Relaxed structures: Pt2Ni3B2

Hydrostatic pressure was applied to Pt2Ni3B2. The atoms and the lattice relaxed at each pressure.

Pt2Ni3B2 (C2/m), relaxed in PBEsol (VASP):
{"group": "C2/m", "cell": {"a": 7.994, "b": 3.027, "c": 6.471, "beta": 112.52}, "sites": [["B", "4i", 0.1528, 0.5, 0.2419], ["Ni", "2a", 0, 0, 0], ["Ni", "4i", 0.1219, 0, 0.4291], ["Pt", "4i", 0.1574, 0.5, 0.7928]]}

Pt2Ni3B2 (C2/m), relaxed in OFR2 (VASP):
{"group": "C2/m", "cell": {"a": 7.988, "b": 3.041, "c": 6.493, "beta": 112.56}, "sites": [["B", "4i", 0.1522, 0.5, 0.2434], ["Ni", "2a", 0, 0, 0], ["Ni", "4i", 0.1221, 0, 0.4293], ["Pt", "4i", 0.157, 0.5, 0.7919]]}

Pt2Ni3B2 (C2/m), at 1.5 GPa, relaxed in r2SCAN (VASP):
{"group": "C2/m", "cell": {"a": 8.005, "b": 3.019, "c": 6.534, "beta": 112.46}, "sites": [["B", "4i", 0.1518, 0.5, 0.2435], ["Ni", "2a", 0, 0, 0], ["Ni", "4i", 0.122, 0, 0.4289], ["Pt", "4i", 0.1578, 0.5, 0.7914]]}

Pt2Ni3B2 (C2/m), at 1.5 GPa, relaxed in PBEsol (VASP):
{"group": "C2/m", "cell": {"a": 7.981, "b": 3.025, "c": 6.45, "beta": 112.54}, "sites": [["B", "4i", 0.1527, 0.5, 0.2416], ["Ni", "2a", 0, 0, 0], ["Ni", "4i", 0.122, 0, 0.4294], ["Pt", "4i", 0.1571, 0.5, 0.7929]]}

Pt2Ni3B2 (C2/m), at 3 GPa, relaxed in r2SCAN (VASP):
{"group": "C2/m", "cell": {"a": 7.993, "b": 3.016, "c": 6.513, "beta": 112.5}, "sites": [["B", "4i", 0.1518, 0.5, 0.2433], ["Ni", "2a", 0, 0, 0], ["Ni", "4i", 0.122, 0, 0.4291], ["Pt", "4i", 0.1576, 0.5, 0.7915]]}

Pt2Ni3B2 (C2/m), at 3 GPa, relaxed in PBEsol (VASP):
{"group": "C2/m", "cell": {"a": 7.969, "b": 3.023, "c": 6.429, "beta": 112.56}, "sites": [["B", "4i", 0.1527, 0.5, 0.2414], ["Ni", "2a", 0, 0, 0], ["Ni", "4i", 0.122, 0, 0.4296], ["Pt", "4i", 0.1569, 0.5, 0.793]]}

Pt2Ni3B2 (C2/m), at 4.5 GPa, relaxed in r2SCAN (VASP):
{"group": "C2/m", "cell": {"a": 7.982, "b": 3.013, "c": 6.491, "beta": 112.53}, "sites": [["B", "4i", 0.1517, 0.5, 0.2431], ["Ni", "2a", 0, 0, 0], ["Ni", "4i", 0.122, 0, 0.4294], ["Pt", "4i", 0.1574, 0.5, 0.7917]]}

Pt2Ni3B2 (C2/m), at 4.5 GPa, relaxed in PBEsol (VASP):
{"group": "C2/m", "cell": {"a": 7.957, "b": 3.021, "c": 6.41, "beta": 112.58}, "sites": [["B", "4i", 0.1526, 0.5, 0.2412], ["Ni", "2a", 0, 0, 0], ["Ni", "4i", 0.122, 0, 0.4298], ["Pt", "4i", 0.1567, 0.5, 0.7931]]}

Pt2Ni3B2 (C2/m), at 4.5 GPa, relaxed in OFR2 (VASP):
{"group": "C2/m", "cell": {"a": 7.956, "b": 3.032, "c": 6.432, "beta": 112.64}, "sites": [["B", "4i", 0.1521, 0.5, 0.2427], ["Ni", "2a", 0, 0, 0], ["Ni", "4i", 0.1222, 0, 0.4299], ["Pt", "4i", 0.1564, 0.5, 0.7923]]}
